Tetragonal Hf2TaMoC4 from first principles

This crystal was built from Hf2TaNbC4 (I4/mmm; itself made from NbC by substitution) by replacing Nb by Mo.

We optimised the atoms and lattice with plane-wave r2SCAN in our DFT code, keeping the symmetry. For comparison we relaxed it with PBEsol (our DFT code) and the machine-learned potential PET-OMat-S.

Computing times, on virtual CPUs of a shared AMD EPYC server
Method | k-points | One run
r2SCAN (our DFT code) | 11×11×11 | 54 s on 1 CPU
r2SCAN (GPAW) | 11×11×11 | not given
PBEsol (our DFT code) | 11×11×11 | 59 s on 1 CPU
rMS-RPBEl (VASP) | 11×11×11 | not given
HSE06 (our DFT code) | 9×9×9 | 79 s on 8 CPUs
PET-OMat-S | n/a | under 1 s on 1 CPU
PBEsol+DMFT (w2dynamics) | 12×12×12 | not given
One run is the wall time to compute the 8-atom cell from scratch, at fixed geometry with those k-points, plus any analysis of its bands, orbitals and charges, which differs between methods. DMFT's k-points and times are for primitive cells, which can have fewer atoms, and one run covers its bands and all the iterations of its loop.

The formation energy's elemental references include diamond-cubic C. The density of states is a broadened average over interpolated bands, and can be 20% or more from the value at the Fermi level itself.

The crystal is tetragonal (I4/mmm). Its primitive cell in fractional coordinates:
a, b, c = 5.532, 5.532, 5.532 Å; α, β, γ = 131.78°, 131.78°, 70.58°
C 0 0.5 0.5
C 0.244 0.244 0
C 0.5 0 0.5
C 0.756 0.756 0
Mo 0.5 0.5 0
Hf 0.75 0.25 0.5
Hf 0.25 0.75 0.5
Ta 0 0 0

At 0 K, PBEsol finds no imaginary vibration at the zone centre, though PET-OMat-S finds it unstable, with imaginary vibration in a supercell of 64 atoms (down to 98i cm⁻¹).

Property | r2SCAN | PBEsol | PET-OMat-S
Formation energy (eV/atom) | −0.736 | −0.660 | −0.646
Volume per atom (Å³) | 11.53 | 11.30 | 11.59
Bulk modulus (GPa) | n/a | 296 | 274
Density of states at E_F (states/eV per atom) | 0.29 | 0.31 | n/a
Shear modulus (GPa) | n/a | 211 | 192
Debye temperature from elasticity (K) | n/a | 601 | 576
Highest phonon at Γ (cm⁻¹) | n/a | 691 | 678

It has no band gap in r2SCAN. It has none in HSE06 either. Dynamical mean-field theory (PBEsol+DMFT in w2dynamics; U = 3.2 eV and J = 0.53 eV on Mo d) describes the paramagnet at 600 K. Such results depend on U and J. The paramagnet is a Fermi liquid. It has a mass enhancement of 1.1 and no large unscreened d moment.